Relaxed structures from a DFT study of interstitial As in Si3N4 (P31c)

They can include metastable forms and reference structures, such as a clean host or a free molecule. Learned potentials proposed many of the starting structures, and made any amorphous part.

A periodic cell (AsN48Si36, charge +3), relaxed in r2SCAN:
85
Lattice="3.8763 -6.7139 5.6197 -7.7525 0 5.6197 -3.8763 -6.7139 -5.6197" pbc="T T T"
N -3.882 -6.729 -3.956
N -2.688 -8.86 -2.582
N -6.346 -6.711 -2.577
N -2.654 -4.592 -2.582
N -1.771 -11.147 -1.264
N -8.791 -6.425 -1.268
N -1.03 -6.401 -1.253
N -5.563 -4.407 -1.273
N -1.155 -2.646 -1.254
N -5.023 -9.363 -1.228
Si -3.567 -8.421 -1.15
Si -5.541 -6.137 -1.156
Si -2.617 -5.616 -1.222
N -3.901 -6.72 -1.143
Si -1.376 -10.034 0.013
Si -6.191 -9.617 0.045
Si -0.23 -7.405 -0.039
Si -7.978 -7.267 0.004
Si -5.277 -3.28 0
Si -2.349 -2.781 -0.003
N -2.594 -8.802 0.211
N -6.342 -6.734 0.235
N -2.481 -4.587 0.272
As -0.354 -4.763 0.442
N -1.173 -10.838 1.532
N -8.793 -7.044 1.543
N -1.048 -6.923 1.477
N -5.021 -4.093 1.527
Si 0.302 -11.744 1.639
N -5.559 -9.034 1.551
Si -10.324 -7.848 1.646
Si -2.608 -7.84 1.644
Si -5.521 -7.307 1.646
N -3.888 -6.699 1.648
N -1.695 -2.327 1.553
Si -3.58 -5.014 1.694
Si -1.633 -0.572 1.67
N -0.053 -4.5 2.436
N -3.883 -11.196 2.51
N -7.759 -4.481 2.513
Si -4.112 -12.884 2.823
Si -2.311 -10.55 2.811
Si -5.24 -10.172 2.819
Si -7.965 -6.17 2.775
Si -6.18 -3.822 2.81
Si 1.608 -3.803 2.827
Si -9.114 -3.446 2.799
Si -0.227 -6.249 2.886
Si -1.437 -3.395 2.885
N -6.53 -11.319 3.046
N -2.642 -8.843 3.029
N -6.342 -6.713 3.039
N 1.401 -6.729 3.043
N -6.548 -2.143 3.034
N -2.649 -4.601 3.063
N -5.034 -9.345 4.345
N -1.042 -6.409 4.371
Si -5.504 -6.15 4.437
N -5.577 -4.415 4.35
Si -6.436 -12.323 4.461
Si -3.57 -8.427 4.457
N -3.888 -6.728 4.465
Si 2.237 -6.169 4.468
Si -2.586 -5.599 4.493
Si -7.423 -1.697 4.452
N -7.747 -9.04 5.288
N -0.045 -8.967 5.298
N -3.872 -2.241 5.318
Si -6.153 -9.664 5.619
Si -5.203 -3.276 5.618
Si -0.248 -7.276 5.658
N 1.419 -6.804 5.839
N -6.391 -6.71 5.845
N -6.529 -11.331 5.859
N -2.655 -8.835 5.85
N -2.69 -4.587 5.863
N -6.534 -2.166 5.858
N -5.59 -9.035 7.15
N -1.047 -7.024 7.167
N -5.067 -4.123 7.151
Si -2.577 -7.839 7.271
Si -5.517 -7.31 7.271
N -3.903 -6.726 7.274
Si -3.575 -5.031 7.286
N -3.887 -6.725 10.086

A periodic cell (AsN48Si36, atomic moments summing to 0.6 μB), relaxed in r2SCAN:
85
Lattice="3.8763 -6.7139 5.6197 -7.7525 0 5.6197 -3.8763 -6.7139 -5.6197" pbc="T T T"
N -3.862 -6.718 -4.005
N -2.675 -8.869 -2.634
N -6.325 -6.696 -2.615
N -2.631 -4.615 -2.628
N -1.091 -6.491 -1.353
N -1.183 -2.529 -1.361
N -1.684 -11.118 -1.286
N -5.021 -9.381 -1.272
N -8.766 -6.41 -1.299
N -5.555 -4.423 -1.299
Si -3.558 -8.445 -1.19
N -3.903 -6.763 -1.209
Si -5.513 -6.152 -1.189
Si -2.608 -5.642 -1.236
Si -1.333 -9.974 -0.009
Si -6.174 -9.633 -0.003
Si -7.969 -7.285 -0.031
Si -0.193 -7.171 0.014
Si -5.173 -3.302 -0.025
Si -2.213 -2.958 -0.005
N -2.805 -4.626 0.139
N -2.646 -8.858 0.198
N -6.326 -6.759 0.193
As -0.068 -4.594 0.494
N -1.153 -10.821 1.509
N -5.561 -9.052 1.516
N -8.764 -7.03 1.501
N -5.041 -4.124 1.519
Si 0.322 -11.725 1.599
Si -2.568 -7.888 1.629
Si -10.297 -7.832 1.607
Si -5.507 -7.323 1.613
N -1.017 -7.12 1.581
N -3.877 -6.756 1.625
Si -3.589 -5.057 1.616
N -1.72 -2.304 1.561
Si -1.62 -0.574 1.625
N -3.867 -11.211 2.465
N -7.744 -4.497 2.548
N 0.003 -4.5 2.499
Si -4.088 -12.89 2.787
Si -2.294 -10.569 2.789
Si -5.208 -10.172 2.791
Si -0.202 -6.263 2.83
Si -7.968 -6.196 2.79
Si -6.163 -3.847 2.798
Si 1.642 -3.814 2.814
Si -9.104 -3.455 2.792
Si -1.399 -3.424 2.826
N -6.491 -11.325 2.996
N -2.664 -8.892 3.011
N -6.318 -6.712 2.998
N 1.464 -6.686 2.976
N -2.612 -4.644 2.986
N -6.51 -2.156 3.004
N -5.017 -9.361 4.319
N -5.488 -4.442 4.303
Si -6.416 -12.297 4.429
Si -3.537 -8.459 4.436
N -3.816 -6.753 4.41
N -0.981 -6.419 4.356
Si -5.44 -6.193 4.405
Si 2.268 -6.144 4.429
Si -2.526 -5.623 4.43
Si -7.424 -1.681 4.399
N 0.059 -8.985 5.308
N -7.763 -8.918 5.304
N -3.855 -2.258 5.28
Si -6.189 -9.567 5.588
Si -0.177 -7.307 5.62
Si -5.209 -3.291 5.585
N -6.196 -6.932 5.743
N -6.55 -11.275 5.797
N -2.587 -8.855 5.81
N 1.45 -6.737 5.814
N -2.653 -4.607 5.81
N -6.451 -2.065 5.774
N -5.537 -9.07 7.132
N -0.996 -7.049 7.138
N -5.008 -4.104 7.135
Si -2.518 -7.869 7.233
Si -5.45 -7.349 7.23
N -3.833 -6.748 7.248
Si -3.535 -5.047 7.236
N -3.854 -6.701 10.043

A periodic cell (AsN48Si36, charge -3), relaxed in r2SCAN:
85
Lattice="3.8763 -6.7139 5.6197 -7.7525 0 5.6197 -3.8763 -6.7139 -5.6197" pbc="T T T"
N -3.925 -6.764 -3.959
N -2.676 -8.886 -2.598
N -6.363 -6.723 -2.6
N -2.603 -4.664 -2.615
N -8.989 -6.643 -1.419
N -5.276 -4.472 -1.418
N -1.716 -11.137 -1.281
N -5.021 -9.354 -1.282
Si -3.53 -8.464 -1.158
N -3.824 -6.78 -1.184
N -1.029 -6.507 -1.235
Si -5.444 -6.178 -1.218
Si -2.543 -5.638 -1.164
N -1.244 -2.589 -1.235
Si -1.247 -10.031 -0.003
Si -6.213 -9.503 -0.004
Si -0.169 -7.361 0.007
Si -7.955 -6.938 0.023
As -7.761 -4.486 0.022
Si -5.536 -3.429 0.022
Si -2.414 -2.907 0.006
N -2.564 -8.865 0.203
N -6.162 -6.883 0.162
N -2.658 -4.62 0.221
N -1.187 -10.844 1.533
N -5.536 -9.043 1.53
N -0.996 -7.06 1.534
N -1.74 -2.342 1.534
Si -10.323 -7.852 1.648
Si -2.521 -7.876 1.629
N -8.796 -7.044 1.605
Si -3.562 -5.024 1.646
N -5.026 -4.106 1.604
Si -1.684 -0.614 1.629
Si 0.265 -11.772 1.653
Si -5.461 -7.322 1.653
N -3.827 -6.741 1.66
N -3.883 -11.2 2.441
N -0.005 -4.486 2.474
Si -4.14 -12.883 2.829
Si -2.297 -10.581 2.83
Si -5.212 -10.136 2.829
Si -0.238 -6.17 2.804
Si 1.569 -3.844 2.804
Si -1.349 -3.444 2.803
Si -7.981 -6.184 2.874
N -7.757 -4.487 2.853
Si -6.177 -3.83 2.873
Si -9.117 -3.445 2.873
N -6.519 -11.291 3.02
N -2.642 -8.871 3.021
N 1.394 -6.687 3.02
N -6.307 -6.647 3.005
N -2.612 -4.599 3.019
N -6.613 -2.148 3.005
N -5.136 -9.057 4.201
N -1.033 -6.392 4.34
Si -6.506 -12.358 4.402
Si -3.575 -8.349 4.402
N -3.864 -6.645 4.435
N -5.494 -4.362 4.384
Si 2.186 -6.16 4.462
Si -5.493 -6.107 4.455
Si -2.552 -5.549 4.462
Si -7.488 -1.713 4.455
N -7.631 -9.029 5.359
N -0.128 -9.038 5.359
N -3.888 -2.104 5.358
Si -5.908 -9.805 5.643
Si -0.311 -7.352 5.617
Si -5.187 -3.19 5.626
N -6.759 -11.385 5.781
N -2.605 -8.617 5.781
N 1.357 -6.795 5.824
N -6.316 -6.718 5.84
N -2.688 -4.513 5.822
N -6.548 -2.121 5.84
N -5.576 -9.024 7.224
N -1.048 -6.997 7.151
Si -3.566 -4.969 7.248
N -5.034 -4.054 7.155
Si -2.576 -7.792 7.272
Si -5.516 -7.298 7.267
N -3.897 -6.668 7.281
N -3.961 -6.747 10.056

A periodic cell (AsN96Si72, charge -3), relaxed in r2SCAN:
169
Lattice="0 13.4278 0 11.6288 6.7139 0 -3.8763 6.7139 -11.2395" pbc="T T T"
Si -2.304 10.521 -11.218
Si 3.651 12.871 -11.232
Si -1.345 16.863 -11.229
Si 6.398 16.863 -11.229
Si 1.57 17.244 -11.227
Si 7.534 19.576 -11.207
Si 2.513 23.575 -11.223
N -2.683 8.836 -11.03
N 1.243 11.315 -11.014
N -2.45 13.4 -11.005
N 5.293 13.399 -11.015
N 1.213 15.556 -11.008
N -2.637 18.009 -11.036
N 5.118 18.026 -11.016
N 1.424 20.096 -11.039
N 5.075 22.273 -11.033
N -1.036 19.831 -9.786
N 2.72 9.329 -9.703
N -1.677 11.097 -9.71
N 2.85 13.115 -9.699
N -1.152 16.046 -9.699
N 6.579 16.03 -9.713
N 2.191 17.827 -9.703
N 6.73 19.82 -9.679
N 6.053 24.533 -9.71
Si 1.321 12.293 -9.583
Si -1.627 12.823 -9.571
Si 6.125 12.839 -9.592
N 0.006 13.42 -9.578
N 7.75 13.417 -9.61
Si 0.317 15.124 -9.58
Si 8.068 15.123 -9.582
Si -2.555 19.014 -9.603
Si 5.192 19.012 -9.586
Si 2.249 19.564 -9.604
N 3.882 20.141 -9.604
Si 4.193 21.844 -9.595
N -0.001 8.922 -8.759
N 3.867 15.661 -8.779
N 7.748 22.37 -8.758
Si -0.25 7.196 -8.443
Si 1.565 9.571 -8.417
Si -1.352 9.978 -8.375
Si 3.666 13.981 -8.429
Si -2.311 16.307 -8.427
Si 5.44 16.304 -8.426
Si 2.54 16.708 -8.416
Si 7.537 20.694 -8.412
Si 6.415 23.419 -8.425
N -2.727 17.971 -8.254
N -2.637 8.829 -8.231
N 1.23 11.277 -8.208
N 5.299 13.434 -8.212
N -2.443 13.492 -8.215
N 1.253 15.557 -8.205
N 5.079 17.991 -8.221
N 1.442 20.174 -8.235
N 5.136 22.251 -8.219
N -1.153 6.575 -7.145
N -1.26 11.082 -7.022
N 2.308 9.009 -6.937
N 6.599 10.807 -6.893
N 2.862 13.751 -6.895
N 5.998 15.727 -6.913
N -1.68 15.762 -6.895
N 2.746 17.506 -6.879
N 6.743 20.483 -6.879
Si 2.278 7.265 -6.798
Si 0.29 11.767 -6.819
Si 8.089 11.759 -6.796
N 7.778 13.435 -6.788
N 0.027 13.477 -6.776
Si -1.617 14.023 -6.775
Si 6.162 14.008 -6.795
Si 1.337 14.583 -6.77
N 3.913 20.112 -6.793
Si 5.198 21.26 -6.788
Si 9.204 14.607 -6.717
Si 4.249 18.401 -6.746
N 3.869 11.183 -5.921
N 0.008 17.931 -5.877
N 7.823 17.982 -5.924
Si -0.263 6.295 -5.633
As -0.599 8.757 -5.615
Si 2.503 10.14 -5.635
Si 5.447 10.535 -5.624
Si 3.662 12.874 -5.626
Si 6.642 16.749 -5.615
Si -1.331 16.902 -5.615
Si 9.413 17.16 -5.599
Si 1.566 17.296 -5.604
Si 7.557 19.613 -5.605
N 8.282 15.705 -5.537
N 1.501 6.588 -5.436
N 5.082 8.847 -5.399
N 1.252 11.347 -5.436
N 8.978 11.295 -5.39
N 5.307 13.392 -5.41
N 1.222 15.587 -5.386
N 5.215 17.988 -5.404
N 9.182 20.207 -5.37
N -1.167 2.62 -4.08
N 2.703 9.322 -4.085
N 6.045 11.103 -4.079
N 2.847 13.119 -4.096
N 2.208 17.814 -4.058
N 6.731 19.847 -4.069
Si 2.268 6.114 -3.978
N -0.97 6.232 -3.967
N 3.9 6.696 -3.967
Si 4.186 8.399 -3.981
Si 1.307 12.304 -3.993
Si 9.079 12.279 -3.961
Si 6.125 12.837 -3.985
N 0.001 13.438 -3.966
Si 0.309 15.14 -3.98
Si 7.962 15.128 -3.954
N 6.501 16.039 -3.98
N 9.897 17.884 -4.025
Si 5.221 18.982 -4
Si 9.985 19.589 -3.966
N 7.751 13.4 -3.944
N 7.74 8.95 -3.107
N 3.837 15.658 -3.08
N 0.022 8.919 -2.891
Si -0.217 7.206 -2.759
Si 7.525 7.266 -2.799
Si 1.586 9.591 -2.774
Si 9.318 9.592 -2.805
Si 6.394 9.985 -2.803
Si 3.649 13.969 -2.82
Si 5.389 16.33 -2.762
Si 2.499 16.696 -2.787
Si 10.272 16.685 -2.838
N 1.45 6.722 -2.578
N 5.114 8.824 -2.586
N 1.209 11.285 -2.601
N 8.924 11.265 -2.576
N 5.29 13.439 -2.597
N 1.219 15.543 -2.577
N 8.998 15.509 -2.617
N 5.062 18.017 -2.57
N 9.171 20.198 -2.573
N 2.707 4.091 -1.26
N 6.721 7.021 -1.264
N 2.25 9.019 -1.261
N 9.936 9.028 -1.266
N 6.583 10.8 -1.265
N 2.834 13.711 -1.303
N 10.443 17.529 -1.282
Si 4.177 5.014 -1.153
Si 2.252 7.287 -1.151
Si 9.996 7.295 -1.154
Si 5.188 7.835 -1.159
Si 0.298 11.708 -1.176
Si 8.056 11.719 -1.159
N -0.008 13.414 -1.164
N 7.742 13.423 -1.16
N 10.584 13.689 -1.234
Si 6.113 14.004 -1.173
Si 1.306 14.537 -1.167
Si 9.07 14.536 -1.177
N 6.021 15.735 -1.24
N 3.878 6.712 -1.14
N 0.001 4.466 -0.293
N 3.881 11.176 -0.325
N 7.74 17.897 -0.307
Si 3.655 12.864 -0.034
Si 9.32 17.247 -0.007

A periodic cell (AsN96Si72, charge -1), relaxed in r2SCAN:
169
Lattice="0 13.4278 0 11.6288 6.7139 0 -3.8763 6.7139 -11.2395" pbc="T T T"
Si -2.244 10.5 -11.203
Si 6.351 16.823 -11.204
Si -1.348 16.866 -11.237
Si 1.568 17.24 -11.237
Si -0.214 19.578 -11.237
Si 7.529 19.646 -11.204
N -2.683 8.83 -11.043
N 1.269 11.321 -11.012
N -2.434 13.387 -11.043
N 5.304 13.37 -11.012
N 1.219 15.555 -11.022
N -2.633 18.01 -11.022
N 5.124 18.038 -11.043
N 1.42 20.118 -11.023
N 5.062 22.278 -11.012
N 2.71 9.325 -9.707
N -1.698 11.103 -9.675
N 2.856 13.12 -9.707
N -1.156 16.033 -9.71
N 6.599 16.049 -9.675
N 2.193 17.822 -9.711
N -1.031 19.828 -9.711
N 6.735 19.817 -9.675
N 6.069 24.524 -9.707
Si 1.328 12.303 -9.593
Si -1.623 12.842 -9.599
Si 6.124 12.828 -9.593
N 0.004 13.417 -9.594
N 7.752 13.417 -9.594
Si 0.318 15.119 -9.607
Si 8.068 15.114 -9.599
Si -2.56 19.009 -9.608
Si 5.19 19.013 -9.599
Si 2.248 19.556 -9.608
N 3.878 20.135 -9.595
Si 4.182 21.839 -9.593
N -0.002 8.946 -8.745
N 3.883 15.659 -8.745
N 7.754 22.365 -8.745
Si -0.222 7.256 -8.441
Si 1.57 9.6 -8.433
Si -1.35 9.973 -8.406
Si 3.663 13.97 -8.433
Si -2.301 16.306 -8.441
Si 5.447 16.312 -8.407
Si 2.53 16.694 -8.441
Si 7.538 20.684 -8.407
Si 6.402 23.4 -8.433
N -2.631 8.815 -8.214
N 1.206 11.285 -8.213
N -2.447 13.441 -8.215
N 5.305 13.443 -8.213
N 1.253 15.533 -8.226
N -2.668 17.993 -8.226
N 5.084 18 -8.214
N 1.422 20.159 -8.227
N 5.124 22.241 -8.213
N -1.031 7.009 -6.917
N 2.195 9.021 -6.91
N -1.156 10.794 -6.884
N 6.59 10.803 -6.911
N 2.85 13.718 -6.91
N -1.683 15.729 -6.917
N 6.06 15.733 -6.885
N 2.72 17.518 -6.917
N 6.731 20.443 -6.885
Si 2.244 7.29 -6.804
Si 0.32 11.714 -6.782
Si 8.065 11.71 -6.803
N 0.01 13.418 -6.793
N 7.75 13.412 -6.793
Si -1.62 13.995 -6.785
Si 6.119 13.996 -6.782
Si 1.326 14.542 -6.803
Si 9.065 14.535 -6.785
Si 4.19 18.44 -6.785
N 3.875 20.14 -6.793
Si 5.196 21.26 -6.782
N 3.878 11.181 -5.957
N 0.002 17.894 -5.898
N 7.754 17.895 -5.931
Si -0.233 6.167 -5.626
Si 2.54 10.136 -5.623
Si 5.451 10.544 -5.624
Si 3.643 12.861 -5.623
Si -1.353 16.841 -5.625
Si 6.399 16.866 -5.611
Si 1.592 17.248 -5.625
Si 9.322 17.235 -5.611
Si 7.542 19.582 -5.611
N 1.42 6.696 -5.425
N 5.1 8.858 -5.412
N 1.256 11.283 -5.412
N 8.991 11.293 -5.425
N 5.278 13.4 -5.412
N 1.224 15.552 -5.425
N 8.93 15.556 -5.41
N 5.141 18.045 -5.411
N 9.191 20.082 -5.411
N -1.114 6.466 -4.16
N -1.171 15.928 -4.16
N 2.292 17.862 -4.16
N 2.738 9.329 -4.091
N 6.052 11.119 -4.092
N 2.845 13.094 -4.092
N 6.561 16.055 -4.08
N 9.944 17.78 -4.08
N 6.759 19.848 -4.08
Si 2.313 6.168 -4.026
N 3.935 6.737 -4.003
Si 4.227 8.435 -3.973
Si 1.326 12.251 -3.972
Si 9.002 12.331 -4.026
Si 6.081 12.855 -3.973
N 0.002 13.353 -4.003
N 7.698 13.451 -4.003
Si 0.32 15.042 -4.026
Si 8.034 15.138 -3.976
Si 5.227 19.031 -3.976
Si 10.002 19.514 -3.976
N -0.017 8.842 -3.091
N 7.85 8.976 -3.091
N 3.8 15.723 -3.092
Si -0.197 7.058 -2.767
Si 7.579 7.299 -2.812
Si 1.552 9.508 -2.817
Si 9.485 9.712 -2.767
Si 6.489 10.002 -2.817
Si 3.594 14.032 -2.817
Si 5.388 16.326 -2.813
Si 10.295 16.63 -2.812
Si 2.345 16.771 -2.766
N 1.57 6.887 -2.665
N 8.752 11.328 -2.665
N 1.313 15.327 -2.665
N 5.187 8.834 -2.605
N 1.192 11.22 -2.605
N 5.256 13.488 -2.605
N 8.962 15.537 -2.59
N 5.109 18.027 -2.59
N 9.191 20.119 -2.59
As 0.002 4.468 -2.309
N 6.76 7.027 -1.278
N 2.213 9.031 -1.26
N 6.572 10.813 -1.261
N 2.85 13.698 -1.261
N 6.034 15.753 -1.278
N 10.469 17.475 -1.278
N 2.78 4.071 -1.207
Si 4.225 5.016 -1.165
N 3.922 6.718 -1.157
Si 9.995 7.248 -1.165
Si 2.303 7.309 -1.177
Si 5.235 7.844 -1.18
N 9.902 8.973 -1.209
Si 0.31 11.674 -1.181
Si 8.019 11.752 -1.177
N -0.008 13.373 -1.156
N 7.72 13.45 -1.157
N 10.585 13.783 -1.208
Si 6.09 14.024 -1.181
Si 1.313 14.481 -1.177
Si 9.044 14.563 -1.165
N 0.002 4.467 -0.268
N 3.878 11.181 -0.291
N 7.754 17.894 -0.31
Si 7.536 6.152 -0.003
Si 6.404 16.862 -0.003
Si 9.323 17.241 -0.003

A periodic cell (AsN96Si72, charge +1), relaxed in r2SCAN:
169
Lattice="0 13.4278 0 11.6288 6.7139 0 -3.8763 6.7139 -11.2395" pbc="T T T"
Si -2.283 10.516 -11.235
Si 3.651 12.881 -11.237
Si 6.327 16.812 -11.183
Si 7.515 19.706 -11.183
Si 2.52 23.583 -11.237
N -2.702 8.856 -11.044
N 1.228 11.307 -11.024
N -2.447 13.404 -11.035
N 5.299 13.393 -11.016
N 1.225 15.572 -11.025
N -2.623 18.03 -11.027
N 5.112 18.023 -10.994
N 1.429 20.121 -11.024
N 5.045 22.307 -11.002
N 2.701 9.341 -9.701
N -1.734 11.116 -9.712
N 2.843 13.126 -9.709
N -1.15 16.052 -9.714
N 6.596 16.052 -9.672
N 2.202 17.83 -9.715
N -1.028 19.842 -9.718
N 6.725 19.831 -9.662
N 6.063 24.54 -9.706
Si 1.313 12.306 -9.601
Si 6.122 12.841 -9.591
Si -1.632 12.857 -9.596
N -0.003 13.43 -9.6
N 7.751 13.424 -9.596
Si 0.321 15.134 -9.604
Si 8.068 15.118 -9.593
Si -2.555 19.019 -9.604
Si 5.182 19.028 -9.567
Si 2.247 19.564 -9.6
N 3.875 20.151 -9.59
Si 4.172 21.858 -9.581
N -0.012 8.961 -8.754
N 3.876 15.666 -8.737
N 7.753 22.38 -8.746
Si -0.221 7.271 -8.448
Si 1.559 9.611 -8.43
Si -1.361 9.99 -8.423
Si 3.654 13.975 -8.43
Si -2.3 16.32 -8.444
Si 5.438 16.315 -8.396
Si 2.525 16.705 -8.432
Si 7.535 20.703 -8.396
Si 6.398 23.412 -8.433
N -2.635 8.828 -8.216
N 1.196 11.296 -8.217
N -2.454 13.45 -8.213
N 5.299 13.451 -8.212
N 1.249 15.544 -8.218
N -2.665 18.006 -8.217
N 5.081 18.004 -8.197
N 1.42 20.169 -8.222
N 5.12 22.257 -8.206
N -1.029 7.021 -6.922
N 2.182 9.03 -6.905
N -1.165 10.81 -6.898
N 6.59 10.807 -6.904
N 2.849 13.728 -6.901
N -1.689 15.737 -6.916
N 6.061 15.735 -6.882
N 2.709 17.528 -6.898
N 6.726 20.454 -6.878
Si 2.247 7.3 -6.801
Si 0.312 11.725 -6.787
Si 8.06 11.719 -6.799
N 0.002 13.428 -6.787
N 7.754 13.421 -6.782
Si -1.626 14.003 -6.788
Si 6.121 14 -6.784
Si 1.321 14.546 -6.798
Si 9.068 14.546 -6.791
Si 4.184 18.444 -6.775
N 3.875 20.144 -6.785
Si 5.192 21.267 -6.781
N 3.879 11.187 -5.938
N -0.016 17.902 -5.89
N 7.75 17.9 -5.93
Si -0.222 6.181 -5.645
Si 2.528 10.15 -5.624
Si 5.449 10.538 -5.626
Si 3.65 12.87 -5.622
Si -1.364 16.842 -5.629
Si 6.401 16.868 -5.614
Si 9.321 17.247 -5.617
Si 1.567 17.253 -5.623
Si 7.537 19.586 -5.614
N 1.427 6.685 -5.42
N 5.093 8.854 -5.401
N 1.248 11.304 -5.409
N 8.973 11.281 -5.399
N 5.294 13.401 -5.403
N 1.216 15.562 -5.415
N 8.95 15.559 -5.408
N 5.122 18.027 -5.396
N 9.181 20.104 -5.408
N -1.085 6.494 -4.16
N 2.717 9.332 -4.093
N 6.072 11.114 -4.09
N 2.85 13.106 -4.087
N -1.194 15.932 -4.146
N 6.59 16.046 -4.086
N 2.192 17.84 -4.086
N 9.94 17.813 -4.085
N 6.74 19.836 -4.08
Si 2.286 6.164 -4.005
N 3.912 6.721 -3.989
Si 4.193 8.426 -3.982
Si 1.323 12.278 -3.976
Si 9.056 12.339 -4.045
Si 6.105 12.847 -3.977
N 0.007 13.394 -3.982
N 7.736 13.422 -3.967
Si 0.325 15.082 -4.009
Si 8.062 15.133 -3.977
Si 5.211 19.018 -3.975
Si 10.003 19.545 -3.983
N -0.012 8.906 -3.101
N 7.762 8.973 -3.124
N 3.89 15.658 -3.127
Si -0.214 7.18 -2.764
Si 7.538 7.274 -2.811
Si 9.358 9.539 -2.824
Si 1.558 9.566 -2.814
Si 6.394 9.985 -2.82
Si 3.651 13.969 -2.814
Si 5.456 16.318 -2.808
Si 2.539 16.677 -2.835
Si 10.286 16.68 -2.809
N 1.518 6.849 -2.639
N 5.125 8.833 -2.592
N 1.2 11.263 -2.598
N 9.155 11.318 -2.555
N 5.295 13.443 -2.588
N 1.282 15.481 -2.631
N 8.976 15.555 -2.591
N 5.077 18.004 -2.59
N 9.182 20.173 -2.601
As -0.247 4.657 -2.352
N 2.681 4.109 -1.3
N 6.738 7.032 -1.278
N 2.205 9.048 -1.269
N 6.632 10.819 -1.301
N 2.855 13.73 -1.276
N 6.064 15.741 -1.276
N 10.464 17.518 -1.277
Si 4.186 5.02 -1.172
N 3.891 6.721 -1.158
Si 2.276 7.328 -1.171
Si 10 7.259 -1.163
Si 5.208 7.842 -1.167
N 9.912 9.001 -1.247
Si 0.314 11.708 -1.173
N 0.002 13.414 -1.168
N 7.761 13.435 -1.166
N 10.597 13.871 -1.186
Si 6.12 14.008 -1.17
Si 1.319 14.528 -1.183
Si 9.042 14.605 -1.15
Si 8.084 11.748 -1.141
N -0.062 4.509 -0.359
N 3.898 11.195 -0.319
N 7.74 17.912 -0.314
Si 2.54 10.17 -0.002
Si 5.471 10.544 -0.01
Si 3.663 12.877 -0.003
Si 9.315 17.267 0
